Relaxed structures from a DFT study of interstitial C in ZnSe (F-43m)

They can include metastable forms and reference structures, such as a clean host or a free molecule. Learned potentials proposed many of the starting structures, and made any amorphous part.

A periodic cell (CSe27Zn27, charge +2), relaxed in r2SCAN:
55
Lattice="-8.4998 0 8.4998 0 8.4998 8.4998 -8.4998 8.4998 0" pbc="T T T"
Zn -2.912 3.019 0.205
Zn -5.738 8.497 2.761
Zn -5.633 2.799 2.865
Zn -0.203 3.021 2.917
Zn -2.913 5.81 2.91
Se -4.248 4.265 4.25
Se -7.123 7.109 4.195
Se -9.923 9.896 4.221
Zn -2.864 2.802 5.635
Zn -8.296 3.018 5.588
Zn -5.587 5.81 5.585
Zn -8.543 14.01 5.582
Zn -11.329 5.682 5.671
Zn -8.501 8.52 5.664
Zn -2.781 8.484 5.718
Zn -5.666 11.268 5.666
Se -7.038 4.449 7.039
Se -9.939 7.119 7.06
Se -4.195 7.106 7.126
Se -12.779 9.896 7.074
Se -7.081 9.895 7.084
Se -9.935 12.668 7.066
Zn -5.585 3.021 8.296
C -8.494 0.885 8.507
Zn -8.5 5.797 8.499
Zn -11.336 8.521 8.497
Zn -5.664 8.521 8.502
Zn -8.5 11.299 8.499
Zn -11.421 14.007 8.458
Zn -5.578 14.008 8.542
Zn -8.497 15.98 8.509
Se -15.798 10.212 9.698
Se -12.805 7.11 9.875
Se -7.059 7.118 9.941
Se -9.916 9.895 9.917
Se -4.217 9.894 9.925
Se -7.061 12.665 9.935
Se -9.959 4.448 9.961
Se -12.798 12.672 9.959
Se -10.068 15.239 10.07
Zn -5.673 5.682 11.329
Zn -8.498 8.52 11.334
Zn -11.335 11.268 11.334
Zn -11.326 16.969 11.329
Zn -8.453 14.006 11.421
Se -12.753 9.859 12.747
Se -15.542 12.673 12.705
Se -9.874 7.106 12.803
Se -7.074 9.895 12.78
Se -9.956 12.671 12.8
Se -12.749 15.569 12.75
Zn -14.171 16.97 14.17
Se -15.432 15.244 15.434
Se -12.699 12.67 15.543
Se -9.692 10.194 15.81

A periodic cell (CSe27Zn27, charge +4), relaxed in r2SCAN:
55
Lattice="-8.4998 0 8.4998 0 8.4998 8.4998 -8.4998 8.4998 0" pbc="T T T"
Zn -0.066 0.051 0.068
Zn -5.818 5.837 0.148
Zn -2.552 2.538 0.245
Zn -2.545 0.215 2.548
Zn -0.253 2.54 2.549
Zn -8.413 5.631 2.823
Zn -5.647 8.439 2.836
Zn -5.645 2.847 2.864
Zn -2.873 5.649 2.872
Se -4.237 4.218 4.243
Se -7.04 7.033 4.236
Se -9.893 9.869 4.296
Zn -8.436 2.814 5.647
Zn -8.415 8.422 5.643
Zn -2.83 8.435 5.642
Zn -2.858 2.847 5.651
Zn -5.645 5.631 5.652
Zn -10.89 5.703 5.662
Zn -5.686 10.938 5.675
Zn -5.828 0.149 5.83
Zn -0.143 5.831 5.812
Se -4.221 7.033 7.045
Se -9.879 12.695 7.044
Se -7.051 4.205 7.054
Se -7.127 9.847 7.138
Se -12.705 9.881 7.067
Se -9.841 7.137 7.156
Zn -5.644 2.815 8.438
Zn -8.427 5.618 8.426
Zn -2.815 5.628 8.416
Zn -5.632 8.418 8.416
Zn -11.332 8.529 8.537
Zn -8.514 11.337 8.521
Se -7.155 7.141 9.84
Se -12.69 12.686 9.841
Se -9.906 4.287 9.9
Se -12.707 7.06 9.91
Se -15.524 9.901 9.921
Se -9.922 9.931 9.922
Se -4.291 9.87 9.898
Se -7.036 12.696 9.89
Se -9.909 15.488 9.914
Zn -5.657 5.705 10.883
Zn -8.537 8.533 11.331
Zn -11.324 11.329 11.327
Se -9.902 7.058 12.704
Se -12.701 9.852 12.705
Se -7.063 9.882 12.708
Se -9.839 12.689 12.697
Se -15.225 12.967 12.948
Se -12.936 15.249 12.937
C -13.721 13.751 13.72
Se -12.956 12.974 15.229
Se -9.917 9.898 15.525
Se -15.665 15.658 15.664

A periodic cell (CSe27Zn27), relaxed in r2SCAN:
55
Lattice="-8.4998 0 8.4998 0 8.4998 8.4998 -8.4998 8.4998 0" pbc="T T T"
Zn -8.465 8.615 0.154
Zn -0.33 2.59 2.725
Zn -2.826 5.667 2.841
Zn -5.419 8.367 2.948
Se -4.271 4.26 4.239
Se -7.083 7.122 4.207
Se -10.068 9.826 4.33
Zn -5.679 5.707 5.636
Zn -5.746 11.342 5.599
Zn -8.482 2.822 5.668
Zn -2.839 2.884 5.657
Zn -8.525 8.498 5.67
Se -12.673 9.837 6.985
Se -7.038 4.24 7.072
Se -9.9 7.023 7.077
Se -4.251 7.087 7.071
Se -7.105 9.895 7.073
Se -9.91 12.756 7.08
Zn -5.309 2.995 8.226
Zn -8.489 5.631 8.514
Zn -2.751 5.756 8.461
Zn -11.291 8.483 8.488
Zn -5.684 8.495 8.492
Zn -8.508 11.331 8.488
Zn -2.89 11.343 8.458
Zn -5.708 14.161 8.454
Se -9.988 4.254 9.882
Se -12.719 7.027 9.866
Se -7.09 7.056 9.91
Se -9.915 9.904 9.912
Se -4.27 9.898 9.91
Se -7.09 12.742 9.908
Se -12.619 12.861 9.901
Se -9.926 15.6 9.948
C -16.353 9.875 10.014
Se -14.645 10.465 10.279
Zn -8.502 8.488 11.326
Zn -5.674 11.33 11.319
Zn -11.299 11.354 11.335
Zn -14.258 14.063 11.335
Zn -8.508 14.17 11.311
Zn -2.931 8.432 11.351
Se -7.083 9.902 12.739
Se -15.739 12.651 12.686
Se -12.839 15.49 12.745
Se -9.903 7.067 12.753
Se -9.887 12.753 12.769
Se -12.635 9.913 12.851
Zn -11.244 8.477 14.229
Zn -5.712 8.455 14.151
Zn -16.96 14.157 14.164
Zn -11.359 14.153 14.16
Se -12.812 12.729 15.537
Se -9.891 9.941 15.611
Se -15.631 15.63 15.634

A periodic cell (CSe27Zn27, atomic moments summing to 1.2 μB), relaxed in r2SCAN:
55
Lattice="-8.4998 0 8.4998 0 8.4998 8.4998 -8.4998 8.4998 0" pbc="T T T"
Zn -0.214 0.094 0.129
Zn -0.147 2.729 2.762
Zn -5.652 2.843 2.835
Zn -2.768 5.63 2.871
Zn -5.403 8.325 2.983
Se -7.078 7.102 4.23
Se -4.243 4.257 4.26
Se -9.978 9.883 4.285
Zn -2.788 2.865 5.647
Zn -5.672 5.694 5.648
Zn -5.715 11.356 5.646
Zn -8.486 2.834 5.652
Zn -14.205 8.503 5.723
Zn -8.507 8.522 5.663
Zn -2.805 8.483 5.688
Se -12.642 9.9 7.014
Se -7.079 4.267 7.068
Se -9.899 7.062 7.064
Se -4.252 7.085 7.083
Se -7.088 9.914 7.085
Se -9.893 12.764 7.082
Zn -5.395 3.047 8.284
Zn -14.202 5.71 8.494
Zn -8.497 5.682 8.513
Zn -2.818 5.684 8.48
Zn -11.289 8.487 8.498
Zn -5.663 8.517 8.504
Zn -8.497 11.346 8.501
Se -14.744 9.702 9.644
Se -9.937 4.266 9.884
Se -12.636 6.979 9.907
Se -7.078 7.088 9.918
Se -9.9 9.913 9.922
Se -4.245 9.919 9.918
Se -7.077 12.75 9.923
C -16.526 9.871 10.012
Se -12.692 12.802 9.95
Se -9.993 15.536 9.974
Zn -8.492 8.503 11.346
Zn -11.3 11.337 11.338
Zn -8.495 14.165 11.324
Zn -5.717 5.645 11.352
Zn -2.895 8.482 11.376
Se -15.658 12.672 12.679
Se -9.885 7.073 12.774
Se -12.694 9.942 12.809
Se -7.069 9.917 12.755
Se -9.905 12.762 12.764
Se -12.82 15.559 12.783
Zn -16.936 14.172 14.179
Zn -11.358 14.172 14.165
Se -9.956 9.965 15.551
Se -12.805 12.769 15.566
Se -15.662 15.653 15.665
Zn -11.37 11.375 16.98

A periodic cell (CSe27Zn27, charge -2), relaxed in r2SCAN:
55
Lattice="-8.4998 0 8.4998 0 8.4998 8.4998 -8.4998 8.4998 0" pbc="T T T"
Zn -2.809 2.83 0.062
Zn -8.403 8.68 0.421
Zn -8.518 5.664 2.881
Zn -8.579 10.789 3.023
Se -4.24 4.268 4.224
Se -7.13 7.21 4.157
Se -10.121 9.702 4.461
Zn -5.551 5.953 5.424
Zn -8.405 2.85 5.737
Zn -2.865 2.868 5.681
Zn -5.675 11.326 5.655
Zn -8.56 8.341 5.788
Se -6.905 4.506 6.718
Se -4.162 7.172 7.034
Se -12.666 9.775 7.007
Se -7.094 9.847 7.092
Se -9.882 12.74 7.061
Se -9.865 6.851 7.234
Zn -5.23 3.121 8.02
Zn -2.704 5.777 8.437
Zn -14.17 5.717 8.508
Zn -11.284 8.385 8.525
Zn -5.673 8.441 8.512
Zn -8.482 11.314 8.496
Zn -8.369 5.211 8.639
Se -7.108 2.875 9.283
Se -12.502 12.803 9.819
Se -7.083 6.958 9.89
Se -9.871 9.86 9.908
Se -7.091 12.741 9.933
Se -12.853 7.19 9.959
Se -4.272 9.846 9.952
Se -9.94 15.576 9.987
Se -10.034 4.154 10.127
C -15.983 9.755 10.274
Zn -14.488 8.859 11.14
Zn -14.279 13.829 11.185
Zn -11.402 5.738 11.287
Zn -8.457 8.424 11.319
Zn -11.281 11.323 11.325
Zn -5.667 11.321 11.34
Zn -11.467 16.851 11.413
Se -12.762 9.938 12.697
Se -12.88 15.356 12.742
Se -9.92 7.092 12.761
Se -7.068 9.867 12.751
Se -15.698 12.618 12.774
Se -9.888 12.704 12.79
Zn -11.244 8.652 14.159
Zn -11.348 14.121 14.212
Zn -16.943 14.193 14.168
Zn -14.205 16.882 14.155
Se -12.785 12.699 15.641
Se -9.824 9.934 15.672
Se -15.649 15.634 15.677

A periodic cell (CSe27Zn27, charge -1, atomic moments summing to 0.7 μB), relaxed in r2SCAN:
55
Lattice="-8.4998 0 8.4998 0 8.4998 8.4998 -8.4998 8.4998 0" pbc="T T T"
Zn -2.827 2.823 0.036
Zn -8.392 8.649 0.357
Zn -8.655 10.859 2.965
Se -4.238 4.259 4.221
Se -7.133 7.134 4.209
Se -10.098 9.724 4.453
Zn -5.571 5.861 5.498
Zn -5.698 11.323 5.631
Zn -8.452 2.824 5.694
Zn -2.832 2.891 5.669
Zn -8.545 8.371 5.781
Se -6.953 4.403 6.825
Se -4.185 7.162 7.034
Se -12.624 9.779 6.983
Se -7.098 9.865 7.093
Se -9.882 12.762 7.074
Se -9.889 6.895 7.201
Zn -5.143 3.103 8.03
Zn -2.7 5.814 8.436
Zn -14.17 5.692 8.496
Zn -11.286 8.407 8.537
Zn -5.675 8.458 8.504
Zn -8.49 11.322 8.499
Zn -8.414 5.386 8.593
Se -6.93 2.746 9.447
Se -12.537 12.869 9.842
Se -7.077 6.987 9.909
Se -12.829 7.143 9.942
Se -9.892 9.879 9.911
Se -4.269 9.857 9.944
Se -7.089 12.741 9.928
Se -9.91 15.597 9.995
Se -9.969 4.149 10.056
C -15.992 9.695 10.319
Zn -14.494 8.669 11.124
Zn -11.362 5.711 11.292
Zn -8.481 8.448 11.318
Zn -11.337 11.314 11.311
Zn -5.67 11.32 11.332
Zn -14.229 13.977 11.291
Zn -8.524 14.135 11.378
Zn -11.446 16.89 11.402
Se -12.822 9.909 12.66
Se -7.073 9.873 12.745
Se -15.7 12.642 12.745
Se -9.922 7.093 12.754
Se -9.923 12.689 12.776
Se -12.842 15.415 12.776
Zn -11.292 8.638 14.125
Zn -11.347 14.102 14.212
Zn -16.95 14.202 14.167
Zn -14.21 16.921 14.164
Se -12.792 12.69 15.616
Se -9.84 9.92 15.657
Se -15.632 15.643 15.678

A periodic cell (CSe27Zn27, charge +1, atomic moments summing to 0.7 μB), relaxed in r2SCAN:
55
Lattice="-8.4998 0 8.4998 0 8.4998 8.4998 -8.4998 8.4998 0" pbc="T T T"
Zn -0.113 0.077 0.114
Zn -0.203 2.716 2.75
Zn -2.788 5.625 2.856
Zn -5.327 8.176 3.145
Se -4.255 4.243 4.248
Se -7.117 7.068 4.252
Se -9.983 9.843 4.265
Zn -2.795 2.852 5.628
Zn -5.673 5.675 5.646
Zn -5.738 11.345 5.641
Zn -8.521 8.517 5.693
Zn -2.758 8.452 5.721
Se -12.693 9.889 7.018
Se -7.112 4.27 7.055
Se -9.937 7.063 7.069
Se -4.255 7.073 7.074
Se -7.093 9.902 7.084
Se -9.894 12.743 7.07
Zn -5.289 3.196 8.127
Zn -2.763 5.721 8.45
Zn -8.515 5.702 8.509
Zn -11.303 8.506 8.504
Zn -5.67 8.504 8.496
Zn -8.502 11.332 8.496
Zn -2.914 11.358 8.46
Zn -5.728 14.178 8.483
Se -9.958 4.245 9.858
Se -12.693 7.007 9.896
Se -7.09 7.079 9.907
Se -9.914 9.907 9.918
Se -4.266 9.91 9.911
Se -7.089 12.736 9.916
Se -12.655 12.836 9.923
C -16.365 9.865 9.96
Se -9.955 15.568 9.965
Se -14.629 10.125 10.073
Zn -5.739 5.635 11.335
Zn -8.5 8.495 11.332
Zn -11.287 11.34 11.333
Zn -5.669 11.332 11.326
Zn -8.514 14.138 11.309
Zn -2.928 8.46 11.353
Se -7.089 9.911 12.742
Se -15.673 12.662 12.673
Se -9.892 7.059 12.755
Se -12.66 9.921 12.841
Se -9.924 12.763 12.768
Se -12.833 15.54 12.765
Zn -8.506 11.321 14.131
Zn -5.728 8.491 14.176
Zn -16.954 14.163 14.169
Zn -11.38 14.17 14.165
Se -9.929 9.958 15.588
Se -12.823 12.759 15.554
Se -15.644 15.651 15.656

A periodic cell (CSe27Zn27, charge +3, atomic moments summing to 0.6 μB), relaxed in r2SCAN:
55
Lattice="-8.4998 0 8.4998 0 8.4998 8.4998 -8.4998 8.4998 0" pbc="T T T"
Zn -0.029 0.023 0.032
Zn -5.753 5.763 0.065
Zn -2.556 2.555 0.225
Zn -2.542 0.217 2.545
Zn -0.227 2.554 2.553
Zn -8.43 5.631 2.826
Zn -5.649 8.436 2.841
Zn -5.671 2.86 2.865
Zn -2.873 5.684 2.873
Se -4.236 4.228 4.241
Se -7.054 7.037 4.241
Se -9.893 9.885 4.3
Zn -8.44 2.814 5.647
Zn -2.836 8.436 5.649
Zn -5.744 0.063 5.745
Zn -2.861 2.858 5.673
Zn -5.647 5.634 5.651
Zn -10.964 5.683 5.656
Zn -8.428 8.428 5.654
Zn -5.675 10.996 5.673
Zn -0.062 5.76 5.75
Se -7.054 4.212 7.058
Se -4.231 7.035 7.057
Se -9.858 7.127 7.148
Se -12.719 9.89 7.065
Se -7.125 9.856 7.134
Se -9.89 12.714 7.054
Zn -5.644 2.813 8.442
Zn -8.431 5.632 8.433
Zn -2.818 5.63 8.432
Zn -5.645 8.426 8.429
Zn -11.344 8.528 8.532
Zn -8.517 11.345 8.521
Se -9.909 4.302 9.908
Se -12.728 7.067 9.906
Se -7.144 7.13 9.859
Se -15.52 9.886 9.91
Se -9.917 9.922 9.919
Se -4.297 9.887 9.899
Se -12.697 12.687 9.85
Se -7.052 12.716 9.896
Se -9.893 15.5 9.9
Zn -5.653 5.683 10.962
Zn -8.53 8.53 11.345
Zn -11.328 11.321 11.331
Se -9.903 7.066 12.728
Se -12.707 9.851 12.711
Se -7.062 9.891 12.723
Se -9.848 12.687 12.703
Se -12.932 15.294 12.936
Se -15.282 12.966 12.965
C -13.721 13.75 13.717
Se -12.971 12.974 15.282
Se -9.905 9.885 15.524
Se -15.634 15.639 15.634

A periodic cell (CSe27Zn27, charge +3, atomic moments summing to 0.6 μB), relaxed in r2SCAN:
55
Lattice="-8.4998 0 8.4998 0 8.4998 8.4998 -8.4998 8.4998 0" pbc="T T T"
Zn -2.813 5.638 2.839
Zn -0.054 2.867 2.885
Se -4.232 4.194 4.215
Se -9.951 9.897 4.241
Se -7.309 6.798 4.444
C -8.218 5.372 5.344
Zn -0.034 5.639 5.669
Zn -5.351 5.691 5.661
Zn -2.803 8.437 5.67
Zn -11.328 11.326 5.666
Zn -5.748 11.361 5.694
Zn -11.452 5.76 5.767
Zn -8.635 8.576 5.762
Se -7.342 4.476 6.791
Se -12.799 9.901 7.051
Se -7.104 9.886 7.083
Se -9.939 12.717 7.082
Se -10.026 7.15 7.163
Se -4.24 7.126 7.151
Zn -0.024 8.433 8.448
Zn -2.815 5.645 8.452
Zn -5.72 8.525 8.546
Zn -8.524 11.319 8.461
Zn -2.892 11.342 8.533
Zn -5.701 14.135 8.451
Zn -8.637 5.761 8.588
Zn -11.417 8.531 8.553
Zn -13.94 11.065 8.753
Se -9.934 4.216 9.915
Se -12.788 7.014 9.929
Se -7.108 7.061 9.919
Se -15.674 9.892 9.921
Se -9.91 9.9 9.936
Se -4.289 9.916 9.931
Se -7.079 12.693 9.868
Se -12.785 12.795 9.93
Se -10.013 15.627 9.879
Zn -8.538 14.176 10.982
Zn -13.938 8.719 11.081
Zn -11.605 11.066 11.086
Zn -5.699 11.323 11.333
Zn -5.755 5.683 11.389
Zn -8.526 8.44 11.35
Zn -2.909 8.527 11.36
Se -7.08 9.854 12.719
Se -12.783 15.564 12.743
Se -9.934 7.043 12.753
Se -12.777 9.89 12.817
Se -15.617 12.731 12.759
Se -9.662 12.967 12.971
Zn -8.538 11.001 14.181
Zn -14.213 16.939 14.164
Se -9.99 9.865 15.64
Se -12.772 12.713 15.574
Se -15.614 15.54 15.574

A periodic cell (CSe27Zn27, charge +2), relaxed in r2SCAN:
55
Lattice="-8.4998 0 8.4998 0 8.4998 8.4998 -8.4998 8.4998 0" pbc="T T T"
C -7.493 8.284 3.763
Se -9.049 9.362 3.987
Se -4.221 4.261 4.215
Se -7.58 6.696 4.71
Zn -8.494 2.838 5.676
Zn -11.357 5.645 5.721
Zn -5.54 5.65 5.697
Zn -3.066 3.155 5.96
Zn -8.642 8.509 6.328
Se -7.098 4.317 7.05
Se -4.222 7.114 7.077
Se -12.688 9.887 7.052
Se -9.797 12.737 7.073
Se -6.987 9.94 7.218
Se -10.115 7.008 7.357
Zn -5.559 2.968 8.347
Zn -2.794 5.659 8.427
Zn -11.296 2.85 8.523
Zn -14.164 5.718 8.532
Zn -8.475 5.649 8.605
Zn -5.581 8.486 8.607
Zn -8.469 11.327 8.591
Zn -11.464 8.536 8.714
Se -15.535 10.089 9.627
Se -9.824 15.537 9.792
Se -12.705 12.793 9.875
Se -9.927 4.243 9.991
Se -7.048 7.088 9.961
Se -9.92 9.929 9.963
Se -4.14 9.909 10.006
Se -7.035 12.742 9.971
Se -12.909 7.137 10.075
Zn -8.279 2.944 11.189
Zn -8.72 13.928 11.197
Zn -11.314 16.785 11.2
Zn -11.318 5.759 11.333
Zn -14.33 8.77 11.265
Zn -11.404 11.317 11.32
Zn -14.104 14.189 11.341
Zn -8.494 8.508 11.351
Zn -5.656 11.282 11.371
Se -9.914 7.113 12.767
Se -12.8 9.937 12.752
Se -7.087 9.921 12.764
Se -10.009 12.676 12.787
Se -15.525 12.777 12.764
Se -12.679 15.594 12.779
Zn -8.458 5.721 14.115
Zn -11.343 8.547 14.133
Zn -5.659 8.521 14.127
Zn -14.135 11.378 14.189
Se -15.532 15.582 15.548
Se -9.943 9.941 15.559
Se -12.757 12.752 15.659
Zn -8.448 8.554 16.866

A periodic cell (CSe27Zn27, charge +2), relaxed in r2SCAN:
55
Lattice="-8.4998 0 8.4998 0 8.4998 8.4998 -8.4998 8.4998 0" pbc="T T T"
Zn -3.101 3.027 0.274
Zn -5.666 2.85 2.902
Zn -0.226 2.979 2.866
Zn -5.332 8.22 3.079
Se -4.191 4.287 4.22
Se -7.088 7.111 4.205
Se -9.894 9.889 4.214
Zn -2.805 2.84 5.63
Zn -5.533 5.806 5.581
Zn -14.068 8.466 5.624
Zn -8.491 14.075 5.586
Zn -11.235 5.618 5.663
Zn -8.463 8.541 5.672
Zn -5.703 11.306 5.665
Zn -8.138 2.801 5.824
Se -6.914 4.501 7.046
Se -9.895 7.114 7.048
Se -12.711 9.91 7.042
Se -4.168 7.113 7.107
Se -7.05 9.897 7.095
Se -9.88 12.713 7.056
C -8.601 1.798 7.498
Zn -5.526 2.991 8.316
Zn -8.442 5.789 8.455
Zn -5.647 8.497 8.507
Zn -11.266 8.563 8.465
Zn -8.469 11.329 8.493
Zn -11.319 14.092 8.481
Zn -5.662 14.098 8.475
Zn -8.445 16.436 8.582
Se -7.617 1.75 9.136
Se -12.738 7.099 9.812
Se -9.952 4.38 9.861
Se -7.032 7.084 9.94
Se -9.858 9.905 9.914
Se -12.699 12.691 9.94
Se -7.037 12.707 9.921
Se -4.298 9.88 10.024
Se -9.917 15.356 10.077
Zn -11.332 5.766 11.331
Zn -8.438 8.525 11.321
Zn -11.202 11.346 11.338
Zn -14.116 14.154 11.304
Zn -11.314 16.956 11.345
Zn -8.44 13.972 11.453
Se -9.855 7.106 12.744
Se -12.71 9.961 12.731
Se -15.561 12.669 12.65
Se -7.003 9.868 12.767
Se -12.679 15.497 12.753
Se -9.793 12.57 12.927
Zn -11.329 8.483 14.069
Se -12.737 12.711 15.539
Se -15.52 15.467 15.48
Se -10.297 9.552 16.092

A periodic cell (CSe27Zn27, atomic moments summing to 1.2 μB), relaxed in r2SCAN:
55
Lattice="-8.4998 0 8.4998 0 8.4998 8.4998 -8.4998 8.4998 0" pbc="T T T"
Zn -2.848 0.06 2.823
Zn -8.542 5.771 2.873
Se -4.211 4.22 4.182
Se -6.991 7.082 4.185
Se -9.858 9.922 4.256
Zn -5.662 0.05 5.639
Zn -2.814 2.832 5.644
Zn -8.498 2.876 5.642
Zn -5.631 5.624 5.598
Zn -8.236 8.601 5.589
Zn -11.372 5.706 5.703
Zn -5.704 11.134 5.694
C -6.656 9.653 6.624
Se -7.069 4.278 7.049
Se -9.882 7.128 7.003
Se -4.202 7.073 6.957
Se -10.001 12.877 7.045
Se -12.738 9.948 7.07
Se -7.936 9.782 7.947
Zn -5.6 8.596 8.193
Zn -8.495 0.052 8.472
Zn -11.334 2.88 8.467
Zn -5.662 2.879 8.477
Zn -8.487 5.744 8.464
Zn -2.893 5.768 8.516
Zn -11.281 8.544 8.455
Zn -8.902 11.812 8.871
Se -12.696 7.079 9.848
Se -4.274 9.92 9.829
Se -9.876 4.264 9.865
Se -7.011 7.114 9.86
Se -15.566 9.943 9.891
Se -12.783 12.814 9.911
Se -9.926 15.639 9.903
Se -7.075 12.875 9.98
Se -10.098 9.999 10.087
Zn -14.106 8.517 11.24
Zn -8.485 2.878 11.324
Zn -11.299 5.67 11.281
Zn -8.462 8.535 11.253
Zn -5.671 11.326 11.279
Zn -5.711 5.704 11.355
Zn -11.452 11.473 11.439
Se -9.858 7.08 12.676
Se -12.726 9.895 12.71
Se -7.088 9.947 12.718
Se -12.752 15.618 12.741
Se -15.554 12.709 12.794
Se -9.928 12.819 12.773
Zn -8.459 5.702 14.131
Zn -11.257 8.513 14.077
Se -9.911 9.941 15.546
Se -12.814 12.71 15.546
Se -15.58 15.622 15.559
Zn -14.159 14.205 16.945

A periodic cell (CSe27Zn27, atomic moments summing to 1.2 μB), relaxed in r2SCAN:
55
Lattice="-8.4998 0 8.4998 0 8.4998 8.4998 -8.4998 8.4998 0" pbc="T T T"
Zn -5.886 5.903 0.194
Zn -2.824 0.048 2.784
Zn -5.718 8.517 2.818
Se -4.263 4.241 4.227
Se -7.111 7.071 4.226
Se -9.907 9.943 4.21
Zn -11.16 5.973 5.496
Zn -2.844 2.834 5.635
Zn -5.684 5.671 5.641
Zn -8.463 8.57 5.617
Zn -5.584 11.145 5.7
Se -7.093 4.236 7.058
Se -4.268 7.062 7.058
Se -9.818 7.199 7.093
Se -12.762 9.916 7.062
Se -7.114 9.892 7.104
Se -9.933 12.737 7.06
Zn -2.916 11.107 8.361
Zn -5.689 2.83 8.485
Zn -8.543 5.634 8.486
Zn -2.856 5.662 8.476
Zn -5.714 8.457 8.485
Zn -0.034 8.505 8.502
Zn -11.332 8.551 8.499
Zn -8.531 11.337 8.473
Se -9.991 4.162 9.809
Se -7.098 7.017 9.909
Se -15.618 9.92 9.905
Se -9.906 9.924 9.932
Se -4.313 9.863 9.914
Se -12.761 12.728 9.898
Se -7.117 12.736 9.922
Se -9.936 15.559 9.908
Se -12.738 7.152 9.972
Zn -8.505 2.903 11.305
Zn -11.334 5.613 11.262
Zn -8.499 8.467 11.312
Zn -11.366 11.325 11.324
Zn -5.672 11.333 11.325
Zn -14.179 14.127 11.339
Zn -8.552 14.146 11.352
Se -9.894 6.994 12.694
Se -12.729 9.818 12.672
Se -7.105 9.907 12.72
Se -12.782 15.655 12.663
Se -15.503 12.662 12.802
Se -9.962 12.737 12.777
Zn -11.323 8.421 14.087
Zn -16.977 14.107 14.127
Zn -5.689 8.523 14.153
Zn -8.505 11.324 14.16
C -12.686 11.784 15.441
Se -9.879 9.803 15.5
Se -15.655 15.613 15.546
Se -12.602 13.578 15.743

A periodic cell (CSe27Zn27, charge -1, atomic moments summing to 0.6 μB), relaxed in r2SCAN:
55
Lattice="-8.4998 0 8.4998 0 8.4998 8.4998 -8.4998 8.4998 0" pbc="T T T"
Zn -2.796 0.08 2.827
Zn -8.455 5.677 2.827
Zn -5.711 8.439 2.8
Zn -8.521 11.293 2.836
Zn -2.887 5.604 2.868
Se -4.294 4.176 4.29
Se -7.107 7.114 4.3
Se -9.84 9.877 4.327
Zn -11.168 5.858 5.573
Zn -5.681 5.674 5.667
Zn -2.89 8.46 5.711
Zn -11.308 11.304 5.686
Zn -8.508 14.039 5.74
Zn -8.291 8.638 5.94
Se -7.119 4.234 7.089
Se -9.884 7.131 7.126
Se -4.353 7.113 7.139
Se -12.772 9.867 7.101
Se -6.179 10.905 7.215
Se -9.89 12.616 7.18
C -7.506 9.594 7.454
Zn -5.689 2.819 8.486
Zn -8.586 5.621 8.518
Zn -2.834 5.67 8.453
Zn -11.43 8.391 8.538
Zn -6.038 8.532 8.459
Zn -0.024 8.465 8.478
Zn -2.929 11.323 8.465
Zn -5.723 13.987 8.453
Zn -8.583 10.861 8.557
Se -9.974 4.181 9.936
Se -12.845 6.943 9.922
Se -15.602 9.885 9.894
Se -4.301 9.85 9.901
Se -7.192 12.656 9.919
Se -12.764 12.753 9.889
Se -9.927 15.572 9.916
Se -7.196 7.023 9.973
Se -10.08 9.762 10.054
Zn -5.642 5.73 11.277
Zn -5.705 11.309 11.3
Zn -11.329 11.386 11.307
Zn -8.592 8.411 11.439
Se -12.669 9.835 12.618
Se -15.581 12.802 12.638
Se -9.896 12.765 12.727
Se -12.736 15.63 12.704
Se -7.125 9.868 12.761
Se -9.972 6.957 12.85
Zn -13.777 11.614 13.712
Zn -8.529 11.321 14.163
Zn -14.191 16.971 14.17
Se -12.509 12.967 15.484
Se -9.952 9.893 15.579
Se -15.593 15.515 15.586

A periodic cell (CSe27Zn27, charge -2), relaxed in r2SCAN:
55
Lattice="-8.4998 0 8.4998 0 8.4998 8.4998 -8.4998 8.4998 0" pbc="T T T"
Zn -0.27 0.098 0.28
Zn -8.5 11.328 2.922
Se -4.217 4.25 4.197
Se -7.056 7.037 4.183
Se -9.962 9.84 4.23
Zn -2.787 2.851 5.622
Zn -5.63 5.664 5.623
Zn -8.499 8.469 5.635
Zn -8.503 2.827 5.687
Zn -6.072 0.432 6.032
Se -9.913 6.973 6.962
Se -7.012 9.841 7.032
Se -9.818 12.722 6.998
Se -7.066 4.247 7.064
Se -4.196 7.038 7.064
Se -12.712 10.022 7.12
Zn -11.281 8.45 8.369
Zn -11.221 14.115 8.444
Zn -5.684 2.858 8.52
Zn -8.483 5.708 8.495
Zn -5.626 8.471 8.53
Zn -8.393 11.33 8.45
Zn -2.875 11.27 8.557
Se -6.914 12.785 9.714
Se -12.721 7.064 9.795
Se -9.794 9.802 9.801
Se -12.618 12.625 9.814
Se -9.878 4.21 9.9
Se -6.946 6.962 9.949
Se -15.599 9.935 9.948
Se -4.202 9.804 10.008
Se -10.03 15.52 10.056
Zn -11.223 11.2 11.222
Zn -5.651 11.372 11.218
Zn -8.375 14.078 11.157
Zn -11.304 5.67 11.252
Zn -8.391 8.417 11.291
Zn -14.138 8.46 11.257
Zn -13.671 14.201 11.343
Zn -11.583 16.675 11.674
C -12.442 15.17 12.541
Se -9.742 12.591 12.575
Se -9.864 7.046 12.706
Se -12.695 9.849 12.676
Se -7.116 10.005 12.673
Se -15.504 12.722 12.684
Zn -11.237 14.121 13.679
Se -13.798 15.387 13.926
Zn -11.288 8.465 14.132
Zn -14.118 11.321 14.12
Zn -16.818 14.223 14.126
Se -12.557 12.607 15.466
Se -9.939 9.91 15.594
Se -15.967 15.679 15.902
Zn -13.886 14.44 16.396
